Relaxed structures: CuSbS2

A uniaxial stress strained CuSbS2 along [001]. Positive strain is tensile. The atoms and the rest of the lattice relaxed, so that the only stress is the imposed one.

CuSbS2 (Pnma), relaxed in r2SCAN:
{"group": "Pnma", "cell": {"a": 6.083, "b": 3.791, "c": 14.56}, "sites": [["Cu", "4c", 0.2467, 0.25, 0.8262], ["S", "4c", 0.1218, 0.25, 0.6781], ["S", "4c", 0.1227, 0.75, 0.9002], ["Sb", "4c", 0.23, 0.75, 0.5662]]}

CuSbS2 (Pnma), relaxed in r2SCAN+rVV10:
{"group": "Pnma", "cell": {"a": 6.046, "b": 3.773, "c": 14.41}, "sites": [["Cu", "4c", 0.2458, 0.25, 0.8264], ["S", "4c", 0.1215, 0.25, 0.6776], ["S", "4c", 0.1218, 0.75, 0.9014], ["Sb", "4c", 0.2262, 0.75, 0.5636]]}

CuSbS2 (Pnma), -1% uniaxial strain along [001], relaxed in r2SCAN:
{"group": "Pnma", "cell": {"a": 6.092, "b": 3.804, "c": 14.415}, "sites": [["Cu", "4c", 0.2466, 0.25, 0.8267], ["S", "4c", 0.121, 0.25, 0.6775], ["S", "4c", 0.1217, 0.75, 0.9003], ["Sb", "4c", 0.2293, 0.75, 0.5648]]}

CuSbS2 (Pnma), -1% uniaxial strain along [001], relaxed in PBEsol:
{"group": "Pnma", "cell": {"a": 6.025, "b": 3.779, "c": 13.997}, "sites": [["Cu", "4c", 0.2464, 0.25, 0.8287], ["S", "4c", 0.1203, 0.25, 0.6771], ["S", "4c", 0.1231, 0.75, 0.9034], ["Sb", "4c", 0.2217, 0.75, 0.5581]]}

CuSbS2 (Pnma), -1% uniaxial strain along [001], relaxed in r2SCAN+rVV10:
{"group": "Pnma", "cell": {"a": 6.056, "b": 3.786, "c": 14.265}, "sites": [["Cu", "4c", 0.2456, 0.25, 0.8269], ["S", "4c", 0.1205, 0.25, 0.6771], ["S", "4c", 0.1207, 0.75, 0.9013], ["Sb", "4c", 0.2257, 0.75, 0.5624]]}

CuSbS2 (Pnma), -0.5% uniaxial strain along [001], relaxed in r2SCAN:
{"group": "Pnma", "cell": {"a": 6.087, "b": 3.798, "c": 14.488}, "sites": [["Cu", "4c", 0.2467, 0.25, 0.8265], ["S", "4c", 0.1214, 0.25, 0.6778], ["S", "4c", 0.1222, 0.75, 0.9002], ["Sb", "4c", 0.2296, 0.75, 0.5655]]}

CuSbS2 (Pnma), -0.5% uniaxial strain along [001], relaxed in r2SCAN+rVV10:
{"group": "Pnma", "cell": {"a": 6.051, "b": 3.779, "c": 14.337}, "sites": [["Cu", "4c", 0.2457, 0.25, 0.8266], ["S", "4c", 0.121, 0.25, 0.6774], ["S", "4c", 0.1213, 0.75, 0.9014], ["Sb", "4c", 0.2259, 0.75, 0.563]]}

CuSbS2 (Pnma), +0.5% uniaxial strain along [001], relaxed in r2SCAN:
{"group": "Pnma", "cell": {"a": 6.079, "b": 3.786, "c": 14.634}, "sites": [["Cu", "4c", 0.2468, 0.25, 0.8261], ["S", "4c", 0.1222, 0.25, 0.6785], ["S", "4c", 0.1232, 0.75, 0.9], ["Sb", "4c", 0.2303, 0.75, 0.5669]]}

CuSbS2 (Pnma), +0.5% uniaxial strain along [001], relaxed in r2SCAN+rVV10:
{"group": "Pnma", "cell": {"a": 6.041, "b": 3.766, "c": 14.481}, "sites": [["Cu", "4c", 0.2458, 0.25, 0.8262], ["S", "4c", 0.1219, 0.25, 0.6779], ["S", "4c", 0.1224, 0.75, 0.9014], ["Sb", "4c", 0.2265, 0.75, 0.5643]]}

CuSbS2 (Pnma), +1% uniaxial strain along [001], relaxed in r2SCAN:
{"group": "Pnma", "cell": {"a": 6.076, "b": 3.78, "c": 14.707}, "sites": [["Cu", "4c", 0.2469, 0.25, 0.8259], ["S", "4c", 0.1225, 0.25, 0.6788], ["S", "4c", 0.1237, 0.75, 0.8999], ["Sb", "4c", 0.2306, 0.75, 0.5677]]}

CuSbS2 (Pnma), +1% uniaxial strain along [001], relaxed in r2SCAN+rVV10:
{"group": "Pnma", "cell": {"a": 6.037, "b": 3.76, "c": 14.553}, "sites": [["Cu", "4c", 0.2459, 0.25, 0.8261], ["S", "4c", 0.1224, 0.25, 0.6782], ["S", "4c", 0.1229, 0.75, 0.9014], ["Sb", "4c", 0.2268, 0.75, 0.565]]}

CuSbS2 (Pnma), +1% uniaxial strain along [001], other dimensions held, relaxed in r2SCAN:
{"group": "Pnma", "cell": {"a": 6.083, "b": 3.791, "c": 14.707}, "sites": [["Cu", "4c", 0.2469, 0.25, 0.8259], ["S", "4c", 0.1224, 0.25, 0.6787], ["S", "4c", 0.1237, 0.75, 0.8996], ["Sb", "4c", 0.2313, 0.75, 0.5679]]}

CuSbS2 (Pnma), +1% uniaxial strain along [001], other dimensions held, relaxed in r2SCAN+rVV10:
{"group": "Pnma", "cell": {"a": 6.046, "b": 3.772, "c": 14.553}, "sites": [["Cu", "4c", 0.246, 0.25, 0.8262], ["S", "4c", 0.1222, 0.25, 0.6782], ["S", "4c", 0.123, 0.75, 0.901], ["Sb", "4c", 0.2274, 0.75, 0.5652]]}
